Monoclinic Sc2TaVAl2As2 from first principles

Sc2TaVAl2As2 was modelled from ScVAlAs (Pm; itself made from ZrSi by substitution) by making a 1 + 1 superlattice of V and Ta (001) planes (on the ordered crystal's own axes).

Method
The geometry is from PBEsol (GPAW, 500 eV cutoff) under symmetry constraints. Single-point runs followed with SCAN (VASP). Values from the machine-learned potential PET-MAD-S 1.6 follow a separate relaxation.

Computing times, on virtual CPUs of a shared server
Method | k-points | One run
PBEsol (GPAW) | 9×7×5 | 3.1 min on 4 CPUs
SCAN (VASP) | 9×7×5 | not given
PET-MAD-S 1.6 | n/a | under 1 s on 1 CPU
One run is the wall time to compute the 8-atom cell from scratch, at fixed geometry with those k-points, plus any analysis of its bands, orbitals and charges, which differs between methods.

The density of states is a broadened average over interpolated bands, and can be 20% or more from the value at the Fermi level itself.

Properties
Formation energy (eV/atom): PBEsol gives −0.455, PET-MAD-S 1.6 gives −0.462
Volume per atom (Å³): PBEsol gives 16.68, PET-MAD-S 1.6 gives 17.02
Bulk modulus (GPa): PET-MAD-S 1.6 gives 117
Density of states within 0.4 eV of E_F (states/eV per atom): PBEsol gives 0.48, SCAN gives 0.40

It has no band gap in PBEsol, and the states at the Fermi level are mainly V d and Sc d.

Stability
At 0 K, PET-MAD-S 1.6 finds no imaginary vibration in a supercell of 64 atoms.

Structure
The crystal is monoclinic (Pm). Its primitive cell in POSCAR format:
Sc2TaVAl2As2
1.0
0 -3.7606 0
-5.2205 0 0.0133
0.0226 0 -6.799
Al Sc Ta V As
2 2 1 1 2
Direct
0 0.6502 0.0595
0.5 0.1516 0.4534
0 0.1282 0.1702
0 0.3741 0.6788
0.5 0.8671 0.82
0.5 0.625 0.3287
0.5 0.3528 0.9553
0 0.851 0.534